Relaxed structures: Mo4GaS8

Films of Mo4GaS8 with (001) faces were cut to different thicknesses. Each has the bulk's composition, and bare surfaces. The in-plane lattice was held at the bulk's, and all atoms relaxed.

The (001) surface of Mo4GaS8 (F-43m), 4.8 Å film, spin-polarized, relaxed in PBEsol:
13
Lattice="6.8347 0 0 0 6.8347 0 0 0 15.6349" pbc="T T F"
S 1.638 3.417 6.416
S 5.196 3.417 6.416
S 1.917 0 6.53
S 4.918 0 6.53
Mo 3.417 1.946 6.945
Mo 3.417 4.889 6.945
Ga 0 0 7.817
Mo 1.946 3.417 8.69
Mo 4.889 3.417 8.69
S 0 1.917 9.105
S 0 4.918 9.105
S 3.417 1.638 9.219
S 3.417 5.196 9.219

The (001) surface of Mo4GaS8 (F-43m), 9.7 Å film, spin-polarized, relaxed in PBEsol:
26
Lattice="6.8347 0 0 0 6.8347 0 0 0 20.4674" pbc="T T F"
S 1.931 0 6.488
S 4.904 0 6.488
S 1.631 3.417 6.487
S 5.204 3.417 6.487
Mo 3.417 1.968 6.978
Mo 3.417 4.867 6.978
Ga 0 0 7.714
Mo 1.976 3.417 8.821
Mo 4.859 3.417 8.821
S 0 1.851 9.117
S 0 4.984 9.117
S 3.417 1.603 9.214
S 3.417 5.232 9.214
S 1.814 0 11.253
S 5.02 0 11.253
S 1.566 3.417 11.351
S 5.268 3.417 11.351
Mo 0 1.441 11.647
Mo 0 5.393 11.647
Ga 3.417 3.417 12.754
Mo 1.449 0 13.489
Mo 5.385 0 13.489
S 3.417 1.487 13.979
S 0 1.787 13.98
S 0 5.048 13.98
S 3.417 5.348 13.979

The (001) surface of Mo4GaS8 (F-43m), 14.5 Å film, spin-polarized, relaxed in PBEsol:
39
Lattice="6.8347 0 0 0 6.8347 0 0 0 25.2998" pbc="T T F"
S 1.932 0 6.484
S 4.903 0 6.484
S 1.632 3.417 6.483
S 5.203 3.417 6.483
Mo 3.417 1.968 6.981
Mo 3.417 4.867 6.981
Ga 0 0 7.708
Mo 1.972 3.417 8.818
Mo 4.863 3.417 8.818
S 0 1.842 9.119
S 0 4.993 9.119
S 3.417 1.605 9.218
S 3.417 5.23 9.218
S 1.842 0 11.35
S 4.993 0 11.35
S 1.546 3.417 11.336
S 5.288 3.417 11.336
Mo 0 1.403 11.66
Mo 0 5.432 11.66
Ga 3.417 3.417 12.65
Mo 1.403 0 13.64
Mo 5.432 0 13.64
S 3.417 1.546 13.964
S 0 1.842 13.95
S 0 4.993 13.95
S 3.417 5.288 13.964
S 1.605 3.417 16.082
S 5.23 3.417 16.082
S 1.842 0 16.181
S 4.993 0 16.181
Mo 3.417 1.972 16.482
Mo 3.417 4.863 16.482
Ga 0 0 17.592
Mo 1.968 3.417 18.319
Mo 4.867 3.417 18.319
S 3.417 1.632 18.816
S 0 1.932 18.815
S 0 4.903 18.815
S 3.417 5.203 18.816
